Relaxed structures: TiCoNiAl

In TiCoNiAl, every Ni atom was replaced by Ir or Pt. Each began in the structure of TiCoNiAl, and the atoms and the lattice relaxed within its symmetry.

TiCoNiAl (P4222), relaxed in r2SCAN (our DFT code):
{"group": "P4_222", "cell": {"a": 5.792, "c": 5.895}, "sites": [["Al", "2b", 0.5, 0.5, 0], ["Al", "2c", 0, 0.5, 0], ["Co", "4o", 0.2428, 0.2428, 0.75], ["Ni", "4n", 0.2582, 0.2582, 0.25], ["Ti", "2a", 0, 0, 0], ["Ti", "2d", 0, 0.5, 0.5]]}

TiCoNiAl (P4222), relaxed in MS-PBEl (VASP):
{"group": "P4_222", "cell": {"a": 5.799, "c": 5.919}, "sites": [["Al", "2b", 0.5, 0.5, 0], ["Al", "2c", 0, 0.5, 0], ["Co", "4o", 0.2435, 0.2435, 0.75], ["Ni", "4n", 0.2596, 0.2596, 0.25], ["Ti", "2a", 0, 0, 0], ["Ti", "2d", 0, 0.5, 0.5]]}

TiCoNiAl (P4222), relaxed in HSE06 (our DFT code):
{"group": "P4_222", "cell": {"a": 5.756, "c": 5.922}, "sites": [["Al", "2b", 0.5, 0.5, 0], ["Al", "2c", 0, 0.5, 0], ["Co", "4o", 0.2415, 0.2415, 0.75], ["Ni", "4n", 0.2596, 0.2596, 0.25], ["Ti", "2a", 0, 0, 0], ["Ti", "2d", 0, 0.5, 0.5]]}

TiCoIrAl (P4222), spin-polarized, relaxed in PBEsol (our DFT code):
{"group": "P4_222", "cell": {"a": 5.951, "c": 5.963}, "sites": [["Al", "2b", 0.5, 0.5, 0], ["Al", "2c", 0, 0.5, 0], ["Co", "4o", 0.2537, 0.2537, 0.75], ["Ir", "4n", 0.2483, 0.2483, 0.25], ["Ti", "2a", 0, 0, 0], ["Ti", "2d", 0, 0.5, 0.5]]}

TiCoPtAl (P4222), unstable to distortion according to a learned potential, relaxed in PBEsol (our DFT code):
{"group": "P4_222", "cell": {"a": 6.214, "c": 5.61}, "sites": [["Al", "2b", 0.5, 0.5, 0], ["Al", "2c", 0, 0.5, 0], ["Co", "4o", 0.2495, 0.2495, 0.75], ["Pt", "4n", 0.2594, 0.2594, 0.25], ["Ti", "2a", 0, 0, 0], ["Ti", "2d", 0, 0.5, 0.5]]}

TiCoPtAl (P4222), unstable to distortion according to a learned potential, relaxed in MS-PBEl (VASP):
{"group": "P4_222", "cell": {"a": 6.245, "c": 5.629}, "sites": [["Al", "2b", 0.5, 0.5, 0], ["Al", "2c", 0, 0.5, 0], ["Co", "4o", 0.2512, 0.2512, 0.75], ["Pt", "4n", 0.2605, 0.2605, 0.25], ["Ti", "2a", 0, 0, 0], ["Ti", "2d", 0, 0.5, 0.5]]}

TiCoPtAl (P4222), unstable to distortion according to a learned potential, relaxed in HSE06 (our DFT code):
{"group": "P4_222", "cell": {"a": 6.228, "c": 5.643}, "sites": [["Al", "2b", 0.5, 0.5, 0], ["Al", "2c", 0, 0.5, 0], ["Co", "4o", 0.2402, 0.2402, 0.75], ["Pt", "4n", 0.2584, 0.2584, 0.25], ["Ti", "2a", 0, 0, 0], ["Ti", "2d", 0, 0.5, 0.5]]}

TiCoIrAl (P4222), held on the lattice of TiCoNiAl, spin-polarized, relaxed in r2SCAN (our DFT code):
{"group": "P4_222", "cell": {"a": 5.791, "c": 5.897}, "sites": [["Al", "2b", 0.5, 0.5, 0], ["Al", "2c", 0, 0.5, 0], ["Co", "4o", 0.2546, 0.2546, 0.75], ["Ir", "4n", 0.2488, 0.2488, 0.25], ["Ti", "2a", 0, 0, 0], ["Ti", "2d", 0, 0.5, 0.5]]}

TiCoIrAl (P4222), held on the lattice of TiCoNiAl, spin-polarized, relaxed in PBEsol (our DFT code):
{"group": "P4_222", "cell": {"a": 5.765, "c": 5.892}, "sites": [["Al", "2b", 0.5, 0.5, 0], ["Al", "2c", 0, 0.5, 0], ["Co", "4o", 0.2545, 0.2545, 0.75], ["Ir", "4n", 0.2497, 0.2497, 0.25], ["Ti", "2a", 0, 0, 0], ["Ti", "2d", 0, 0.5, 0.5]]}

TiCoIrAl (P4222), held on the lattice of TiCoNiAl, spin-polarized, relaxed in HSE06 (our DFT code):
{"group": "P4_222", "cell": {"a": 5.755, "c": 5.923}, "sites": [["Al", "2b", 0.5, 0.5, 0], ["Al", "2c", 0, 0.5, 0], ["Co", "4o", 0.2556, 0.2556, 0.75], ["Ir", "4n", 0.2471, 0.2471, 0.25], ["Ti", "2a", 0, 0, 0], ["Ti", "2d", 0, 0.5, 0.5]]}
